Relaxed structures: In2Al3PAs4

In In2Al3PAs4, one P atom in 4 was replaced by Si or Te. All runs used one cell of 40 atoms, in which the atoms and the lattice relaxed.

In2Al3PAs4 (P1), relaxed in r2SCAN:
40
Lattice="-1.5866 -8.1879 5.5814 1.5859 -8.1879 -5.5817 10.672 2.0474 -0.0099" pbc="T T T"
Al 1.587 -8.188 -5.576
As 9.901 -6.142 -4.907
Al 5.605 -8.187 -4.418
As 3.235 -8.188 -3.762
In 9.371 -8.189 -3.373
In 9.371 -4.095 -3.373
P 6.964 -8.188 -2.463
P 6.964 -4.094 -2.463
In 2.815 -10.235 -2.198
In 2.815 -6.141 -2.198
As 11.016 -12.281 -1.321
As 11.016 -8.187 -1.321
As 11.017 -4.093 -1.321
As 11.017 0.001 -1.32
Al 6.711 -10.235 -1.187
Al 6.711 -6.141 -1.187
Al 6.711 -2.047 -1.187
As 4.48 -14.328 -0.151
As 4.48 -10.234 -0.15
As 4.48 -6.14 -0.15
As 4.48 -2.046 -0.15
Al 0.001 -12.282 0.005
Al 0.001 -8.188 0.005
Al 0.001 -4.094 0.005
As 8.314 -10.235 0.674
As 8.314 -6.141 0.675
As 8.315 -2.048 0.675
Al 4.018 -12.281 1.163
Al 4.019 -8.187 1.164
Al 4.019 -4.093 1.164
As 1.649 -12.282 1.82
As 1.649 -8.188 1.82
As 1.649 -4.094 1.82
In 7.784 -8.189 2.209
In 7.784 -4.095 2.209
P 5.377 -8.188 3.119
P 5.378 -4.094 3.119
In 1.228 -10.235 3.384
In 1.229 -6.141 3.384
Al 5.124 -6.141 4.395

Si substituting for P in In2Al3PAs4 (P1), 1 in 4, relaxed in r2SCAN:
40
Lattice="-1.5913 -8.2072 5.6152 1.5819 -8.1958 -5.601 10.672 2.0565 -0.0128" pbc="T T T"
As 9.896 -6.154 -4.932
Al 5.596 -8.184 -4.468
As 3.211 -8.201 -3.784
In 9.322 -8.19 -3.371
In 9.376 -4.117 -3.366
P 6.965 -4.068 -2.468
Si 6.929 -8.201 -2.441
In 2.827 -10.237 -2.187
In 2.824 -6.16 -2.192
As 11.018 -12.284 -1.32
As 11.019 -8.196 -1.33
As 11.022 -4.106 -1.313
As 11.016 0.012 -1.341
Al 6.713 -10.283 -1.178
Al 6.717 -6.106 -1.183
Al 6.714 -2.032 -1.198
As 4.459 -14.338 -0.167
As 4.47 -2.055 -0.17
As 4.467 -10.269 -0.123
As 4.471 -6.135 -0.131
Al -0.007 -12.295 0.019
Al 0.003 -8.211 0.022
Al 0.003 -4.095 -0.003
As 8.311 -10.278 0.711
As 8.317 -6.129 0.703
As 8.321 -2.04 0.671
Al 4.008 -12.31 1.189
Al 4.028 -8.201 1.172
Al 4.016 -4.087 1.18
As 1.635 -12.323 1.844
As 1.653 -8.206 1.842
As 1.639 -4.082 1.824
In 7.781 -8.201 2.211
In 7.784 -4.075 2.233
P 5.379 -8.201 3.136
P 5.378 -4.13 3.138
In 1.225 -10.265 3.398
In 1.227 -6.136 3.384
Al 5.121 -6.162 4.412
Al 9.072 -6.142 5.595

Si substituting for P in In2Al3PAs4 (P1), 1 in 4, relaxed in PBEsol:
40
Lattice="-1.5842 -8.1905 5.597 1.5754 -8.1808 -5.5853 10.6497 2.0521 -0.0058" pbc="T T T"
As 9.866 -6.145 -4.908
Al 5.583 -8.17 -4.451
As 3.202 -8.187 -3.771
In 9.292 -8.177 -3.354
In 9.352 -4.111 -3.35
P 6.953 -4.059 -2.457
Si 6.91 -8.185 -2.43
In 2.822 -10.216 -2.174
In 2.817 -6.152 -2.182
As 10.993 -12.26 -1.315
As 10.994 -8.181 -1.33
As 10.998 -4.101 -1.306
As 10.988 0.012 -1.337
Al 6.704 -10.267 -1.177
Al 6.707 -6.092 -1.181
Al 6.703 -2.027 -1.194
As 4.447 -14.311 -0.171
As 4.459 -2.049 -0.171
As 4.463 -10.25 -0.124
As 4.463 -6.121 -0.132
Al 10.629 -14.311 0
Al -0.005 -12.269 0.019
Al 0.004 -8.199 0.024
Al 0.003 -4.087 -0.003
As 8.292 -10.26 0.715
As 8.297 -6.115 0.709
As 8.301 -2.033 0.679
Al 4.004 -12.288 1.188
Al 4.025 -8.185 1.168
Al 4.011 -4.077 1.179
As 1.634 -12.301 1.843
As 1.654 -8.19 1.841
As 1.637 -4.07 1.824
In 7.762 -8.185 2.205
In 7.767 -4.066 2.231
P 5.374 -8.185 3.129
P 5.372 -4.123 3.131
In 1.224 -10.247 3.39
In 1.225 -6.123 3.374
Al 5.115 -6.151 4.397

Te substituting for P in In2Al3PAs4 (P1), 1 in 4, relaxed in r2SCAN:
40
Lattice="-1.5838 -8.2525 5.5984 1.5903 -8.2567 -5.6028 10.7524 2.0595 0.0121" pbc="T T T"
As 9.966 -6.142 -4.948
Al 5.474 -8.258 -4.65
As 3.196 -8.264 -3.78
In 9.741 -8.262 -3.469
In 9.446 -4.143 -3.314
Te 7.028 -8.258 -2.458
P 7.005 -4.07 -2.467
In 2.866 -10.325 -2.183
In 2.851 -6.194 -2.204
As 11.129 -12.379 -1.311
As 0.389 -10.319 -1.28
As 0.378 -6.202 -1.309
As 11.088 -0.002 -1.319
Al 6.751 -2.033 -1.195
Al 6.748 -10.576 -1.027
Al 6.736 -5.943 -1.023
As 4.504 -14.418 -0.177
As 4.504 -2.091 -0.175
As 4.504 -10.34 -0.104
As 4.485 -6.173 -0.113
Al 0.013 -12.403 0.001
Al 0.018 -8.243 0.011
Al 0.011 -4.132 -0.027
As 8.409 -10.344 0.74
As 8.406 -6.172 0.739
As 8.393 -2.119 0.652
Al 4.026 -12.396 1.192
Al 4.056 -8.254 1.184
Al 4.017 -4.118 1.187
As 1.653 -12.39 1.828
As 1.675 -8.259 1.824
As 1.642 -4.104 1.817
In 7.835 -8.259 2.237
In 7.854 -4.115 2.278
P 5.418 -8.254 3.134
P 5.414 -4.191 3.127
In 1.232 -10.323 3.378
In 1.253 -6.178 3.361
Al 5.156 -6.224 4.404
Al 9.156 -6.184 5.582

Te substituting for P in In2Al3PAs4 (P1), 1 in 4, relaxed in PBEsol:
40
Lattice="-1.5846 -8.2261 5.5927 1.582 -8.2225 -5.5882 10.7509 2.0578 0.0175" pbc="T T T"
As 9.955 -6.105 -4.929
Al 5.462 -8.223 -4.633
As 3.185 -8.231 -3.76
In 9.727 -8.222 -3.455
In 9.436 -4.118 -3.295
Te 7.023 -8.225 -2.451
P 7.003 -4.051 -2.464
In 2.854 -10.285 -2.168
In 2.846 -6.163 -2.194
As 11.122 -12.33 -1.302
As 0.38 -10.282 -1.278
As 0.377 -6.18 -1.31
As 11.082 0.004 -1.315
Al 6.749 -2.022 -1.189
Al 6.742 -10.532 -1.013
Al 6.738 -5.919 -1.012
As 4.497 -14.361 -0.174
As 4.501 -2.084 -0.178
As 4.493 -10.298 -0.101
As 4.48 -6.151 -0.114
Al 0.006 -12.359 0.009
Al 0.016 -8.212 0.018
Al 0.007 -4.117 -0.021
As 8.387 -2.113 0.658
As 8.403 -10.3 0.756
As 8.405 -6.148 0.751
Al 4.015 -12.346 1.2
Al 4.051 -8.223 1.191
Al 4.012 -4.099 1.19
As 1.645 -12.342 1.834
As 1.673 -8.229 1.831
As 1.639 -4.089 1.819
In 7.827 -8.221 2.245
In 7.849 -4.1 2.285
P 5.421 -8.224 3.132
P 5.417 -4.176 3.12
In 1.225 -10.285 3.384
In 1.252 -6.154 3.362
Al 5.161 -6.2 4.401
Al 9.152 -6.16 5.588
